Computed properties of TiTaWCu (F-43m)

This crystal was derived from TiTaWAl (F-43m) by replacing Al by Cu.

How was it computed?
The geometry is from r2SCAN (our DFT code, 500 eV cutoff) under symmetry constraints. Values from the hybrid HSE06 (our DFT code) follow a separate relaxation.

Computing times, on virtual CPUs of a shared AMD EPYC server
Method | k-points | One run
r2SCAN (our DFT code) | 11×11×11 | 27 s on 1 CPU
SCAN+rVV10 (VASP) | 11×11×11 | not given
rSCAN (GPAW) | 11×11×11 | not given
HSE06 (our DFT code) | 9×9×9 | 29 s on 4 CPUs
One run is the wall time to compute the 4-atom cell from scratch, at fixed geometry with those k-points, plus any analysis of its bands, orbitals and charges, which differs between methods.

The plasma energy is the unscreened one, from the bands' slopes on the Fermi surface, which was sampled on a fine grid of its own, and not on the k-mesh. It is not the plasmon's energy, which is shifted by transitions between bands. Among metals that have been measured, Drude fits to optical data mostly come within 10% of such values for simple and noble metals. They are up to about 40% lower for transition metals and their compounds, and lower still for strongly correlated ones. Spin-orbit coupling can matter with Ta and W: in tests on metals with 5d elements, it lowered the plasma energy by 5% typically and 17% at most. The resistivity is only the part that phonons cause in a perfect, ordered crystal, by the Boltzmann equation with harmonic phonons and no thermal expansion. In tests, half of 74 compounds measured 1.1 to 2 times r2SCAN's value, or 1.2 to 2.1 times PBEsol's, in part from their defects. A quarter measured more, carbides often several times as much, and a few about a third less than was computed. Spin-orbit coupling is left out, and can matter with Ta or W: in tests with Ta, W, Re, Ir and Pt, leaving it out put the resistivity 4 to 36% low. HSE06 tends to make a metal's bands too wide and its moments too large, so a GGA is often nearer to measurement.

Where are the atoms?
The crystal is cubic (F-43m). Its primitive cell in POSCAR format:
TiTaWCu
1.0
0 3.1462 3.1462
3.1462 0 3.1462
3.1462 3.1462 0
Cu Ti Ta W
1 1 1 1
Direct
0.25 0.25 0.25
0 0 0
0.5 0.5 0.5
0.75 0.75 0.75

What is known of its stability?
At 0 K, r2SCAN finds no imaginary vibration in a supercell of 256 atoms. In r2SCAN it is unstable against its elements.

What does the calculation predict?
Property | r2SCAN | HSE06
Formation energy (eV/atom) | 0.040 | 0.097
Volume per atom (Å³) | 15.57 | 15.62
Resistivity from phonons at 300 K (mean over directions), in μΩ cm | 25.9 | n/a
Drude plasma energy (mean over directions), in eV | 4.63 | n/a

It has no band gap in r2SCAN. It has none in HSE06 either.